Relaxed structures: ZrGeO4

In ZrGeO4, one Zr atom in 4 was replaced by La or W. All runs used one cell of 24 atoms, in which the atoms and the lattice relaxed.

ZrGeO4 (I41/a), relaxed in SOGGA (VASP):
{"group": "I4_1/a", "origin": 2, "cell": {"a": 4.859, "c": 10.508}, "sites": [["Ge", "4b", 0, 0.25, 0.625], ["O", "16f", 0.1742, 0.0167, 0.2919], ["Zr", "4a", 0, 0.25, 0.125]]}

La substituting for Zr in ZrGeO4 (I41/a), 1 in 4, spin-polarized, relaxed in r2SCAN (our DFT code):
24
Lattice="-2.471 -2.4471 5.4764 2.471 2.4471 5.4764 -4.9812 4.9334 0" pbc="T T T"
O -3.697 3.387 0.832
O -1.09 1.67 0.882
La -4.971 2.476 2.756
Zr -0.01 2.457 2.758
Ge -2.5 4.924 2.761
O -1.668 1.35 3.548
O -3.219 3.693 3.788
O 0.752 1.339 4.597
O -0.772 3.575 4.597
O -3.988 1.236 4.658
O -5.955 3.717 4.658
Ge -4.929 -0.002 5.483
Ge -0.033 0.022 5.483
Zr -2.503 2.514 5.458
Zr -2.498 7.333 5.458
O -3.775 4.013 6.309
O -1.401 0.796 6.358
O 1.21 1.719 7.142
O -1.229 3.195 7.142
O -3.604 1.677 7.409
O -6.339 3.276 7.409
Ge -0.01 2.457 8.183
O -0.823 1.116 9.024
O -4.253 3.708 9.264

La substituting for Zr in ZrGeO4 (I41/a), 1 in 4, spin-polarized, relaxed in PBEsol (our DFT code):
24
Lattice="-2.4702 -2.4495 5.4174 2.4702 2.4495 5.4174 -4.9694 4.928 0" pbc="T T T"
Ge -2.45 2.433 0.021
O -3.679 3.411 0.847
O -1.094 1.647 0.888
La -4.962 2.471 2.729
O -1.651 1.354 3.529
O -3.214 3.693 3.756
O 0.766 1.35 4.528
O -0.78 3.563 4.528
O -3.975 1.223 4.59
O -5.949 3.72 4.59
Ge -0.034 0.031 5.438
Zr -2.488 2.484 5.409
Zr -2.496 7.358 5.409
O -1.391 0.817 6.305
O -3.775 3.981 6.264
O 1.206 1.683 7.055
O -1.22 3.231 7.055
O -3.582 1.666 7.306
O -6.342 3.276 7.306
Zr -2.477 0.007 8.121
Ge -4.962 2.471 8.124
Ge -0.007 2.457 8.098
O -0.833 1.11 8.946
O -4.24 3.699 9.174

La substituting for Zr in ZrGeO4 (I41/a), 1 in 4, spin-polarized, relaxed in SOGGA (VASP):
24
Lattice="-2.4662 -2.4436 5.3971 2.4662 2.4436 5.3971 -4.9627 4.9175 0" pbc="T T T"
Ge -2.449 2.426 0.02
O -3.67 3.405 0.848
O -1.095 1.643 0.889
La -4.955 2.466 2.719
O -1.649 1.351 3.522
O -3.214 3.688 3.743
O 0.767 1.347 4.508
O -0.782 3.556 4.508
O -3.968 1.214 4.566
O -5.942 3.719 4.566
Ge -0.033 0.033 5.417
Zr -2.485 2.478 5.388
Zr -2.493 7.342 5.388
O -3.774 3.971 6.245
O -1.387 0.816 6.286
O 1.2 1.677 7.029
O -1.215 3.225 7.029
O -3.577 1.663 7.273
O -6.333 3.27 7.273
Zr -2.474 0.008 8.092
Ge -4.955 2.466 8.091
Ge -0.008 2.451 8.074
O -0.832 1.107 8.919
O -4.23 3.689 9.14

La substituting for Zr in ZrGeO4 (I41/a), 1 in 4, spin-polarized, relaxed in r2SCAN+rVV10 (our DFT code):
24
Lattice="-2.4677 -2.4427 5.4489 2.4677 2.4427 5.4489 -4.9731 4.9232 0" pbc="T T T"
Ge -2.455 2.437 0.007
O -3.686 3.385 0.835
O -1.091 1.665 0.883
La -4.964 2.471 2.742
Zr -0.009 2.452 2.742
Ge -2.496 4.914 2.74
O -1.665 1.35 3.538
O -3.216 3.689 3.771
O -3.98 1.225 4.627
O 0.753 1.338 4.569
O -0.772 3.566 4.569
O -5.947 3.717 4.627
Zr -2.497 2.503 5.431
Zr -2.495 7.324 5.431
Ge -0.031 0.025 5.456
O -1.395 0.797 6.332
O -3.774 4 6.284
O 1.205 1.713 7.105
O -1.223 3.191 7.105
O -3.595 1.673 7.364
O -6.333 3.269 7.364
Ge -0.009 2.452 8.15
O -0.822 1.111 8.987
O -4.244 3.696 9.219

La substituting for Zr in ZrGeO4 (I41/a), 1 in 4, spin-polarized, relaxed in HSE06 (our DFT code):
24
Lattice="-2.4531 -2.4379 5.4838 2.4531 2.4379 5.4838 -4.9722 4.9423 0" pbc="T T T"
O -3.689 3.392 0.837
O -1.032 1.714 0.858
La -4.956 2.488 2.754
Zr -0.017 2.455 2.793
Ge -2.503 4.926 2.779
O -1.664 1.355 3.538
O -3.226 3.7 3.807
O 0.737 1.334 4.621
O -0.77 3.575 4.621
O -3.974 1.264 4.663
O -5.938 3.711 4.663
Ge -4.91 0.032 5.475
Ge -0.03 0.001 5.475
Zr -2.51 2.549 5.464
Zr -2.495 7.303 5.464
O -1.454 0.758 6.341
O -3.769 4.022 6.321
O 1.2 1.727 7.14
O -1.233 3.182 7.14
O -3.599 1.679 7.439
O -6.313 3.297 7.439
Ge -0.017 2.455 8.184
O -0.822 1.116 9.021
O -4.232 3.713 9.29

W substituting for Zr in ZrGeO4 (I41/a), 1 in 4, spin-polarized, relaxed in r2SCAN (our DFT code) (doubtful: the run may have ended in a false, metastable or unconverged electronic or spin state):
24
Lattice="-2.4292 -2.4296 5.2468 2.4292 2.4296 5.2468 -4.8548 4.8556 0" pbc="T T T"
O -1.139 1.59 0.845
O -3.703 3.275 0.931
W -4.856 2.427 2.624
Ge -2.427 4.857 2.649
O -1.594 1.299 3.463
O -3.297 3.563 3.534
O -4.019 1.275 4.337
O -5.693 3.579 4.337
O 0.854 1.288 4.379
O -0.852 3.57 4.379
Zr -2.421 -2.422 5.248
Zr -2.435 2.42 5.248
Ge -4.837 4.848 5.245
Ge -0.016 4.865 5.245
O -1.288 0.838 6.092
O -3.579 4.009 6.178
O -3.578 1.581 7.01
O 1.315 1.574 6.983
O -6.134 3.273 7.01
O -1.314 3.283 6.983
Ge 0.001 2.429 7.849
Zr -2.428 -0.001 7.865
O -0.833 1.129 8.71
O -3.985 3.721 8.781

W substituting for Zr in ZrGeO4 (I41/a), 1 in 4, spin-polarized, relaxed in PBEsol (our DFT code) (doubtful: the run may have ended in a false, metastable or unconverged electronic or spin state):
24
Lattice="-2.427 -2.4259 5.2144 2.427 2.4259 5.2144 -4.8533 4.8511 0" pbc="T T T"
O -1.142 1.576 0.854
O -3.716 3.28 0.946
W -4.853 2.425 2.609
Ge -2.426 4.851 2.632
O -1.581 1.298 3.458
O -3.312 3.554 3.524
O -4.012 1.284 4.291
O 0.869 1.286 4.336
O -5.695 3.567 4.291
O -0.868 3.565 4.336
Zr -2.421 -2.413 5.215
Zr -2.433 2.413 5.215
Ge -4.828 4.839 5.214
Ge -0.025 4.864 5.214
O -1.285 0.849 6.069
O -3.564 3.996 6.16
O -3.576 1.567 6.949
O 1.318 1.557 6.93
O -6.131 3.284 6.949
O -1.318 3.295 6.93
Zr -2.427 0 7.816
Ge 0 2.426 7.8
O -0.846 1.128 8.672
O -3.968 3.723 8.738

W substituting for Zr in ZrGeO4 (I41/a), 1 in 4, spin-polarized, relaxed in SOGGA (VASP) (doubtful: the run may have ended in a false, metastable or unconverged electronic or spin state):
24
Lattice="-2.4234 -2.4236 5.2016 2.4234 2.4236 5.2016 -4.8419 4.8423 0" pbc="T T T"
O -1.14 1.575 0.852
O -3.704 3.275 0.947
W -4.843 2.42 2.602
Ge -2.42 4.844 2.627
O -1.578 1.296 3.45
O -3.304 3.553 3.522
O -4.001 1.277 4.278
O 0.867 1.284 4.323
O -5.685 3.563 4.278
O -0.864 3.561 4.323
Zr -2.418 -2.41 5.202
Zr -2.426 2.408 5.202
Ge -4.816 4.83 5.199
Ge -0.024 4.857 5.199
O -1.281 0.846 6.054
O -3.559 3.989 6.149
O -3.571 1.563 6.929
O 1.314 1.558 6.909
O -6.115 3.277 6.929
O -1.312 3.287 6.909
Zr -2.422 -0.001 7.796
Ge 0.001 2.422 7.784
O -0.843 1.125 8.651
O -3.958 3.71 8.724

W substituting for Zr in ZrGeO4 (I41/a), 1 in 4, spin-polarized, relaxed in r2SCAN+rVV10 (our DFT code) (doubtful: the run may have ended in a false, metastable or unconverged electronic or spin state):
24
Lattice="-2.4247 -2.4247 5.2295 2.4247 2.4247 5.2295 -4.8466 4.8466 0" pbc="T T T"
O -1.138 1.586 0.845
O -3.696 3.27 0.933
W -4.847 2.423 2.615
Ge -2.423 4.847 2.641
O -1.59 1.295 3.455
O -3.293 3.558 3.528
O -4.011 1.271 4.319
O -5.684 3.574 4.319
O 0.853 1.285 4.361
O -0.852 3.563 4.361
Zr -2.417 -2.416 5.23
Zr -2.431 2.415 5.23
Ge -4.827 4.838 5.228
Ge -0.018 4.856 5.228
O -1.285 0.837 6.075
O -3.574 4 6.163
O -3.573 1.577 6.983
O 1.311 1.57 6.956
O -6.122 3.268 6.983
O -1.309 3.278 6.956
Zr -2.424 -0.001 7.839
Ge 0.001 2.424 7.822
O -0.833 1.128 8.684
O -3.977 3.711 8.757

W substituting for Zr in ZrGeO4 (I41/a), 1 in 4, spin-polarized, relaxed in HSE06 (our DFT code) (doubtful: the run may have ended in a false, metastable or unconverged electronic or spin state):
24
Lattice="-2.4237 -2.4241 5.2258 2.4237 2.4241 5.2258 -4.8441 4.8448 0" pbc="T T T"
O -1.134 1.586 0.842
O -3.69 3.27 0.931
W -4.845 2.422 2.612
Ge -2.421 4.846 2.639
O -1.59 1.298 3.449
O -3.29 3.557 3.526
O -4.006 1.269 4.317
O -5.684 3.575 4.317
O 0.851 1.287 4.361
O -0.85 3.56 4.361
Zr -7.26 2.427 5.226
Zr -2.43 2.416 5.226
Ge -4.827 4.837 5.223
Ge -0.016 4.854 5.223
O -1.288 0.836 6.068
O -3.576 3.997 6.157
O -3.567 1.578 6.981
O 1.311 1.57 6.951
O -6.123 3.265 6.981
O -1.309 3.277 6.951
Zr -2.423 -0.001 7.833
Ge 0.001 2.423 7.818
O -0.832 1.124 8.674
O -3.976 3.71 8.752
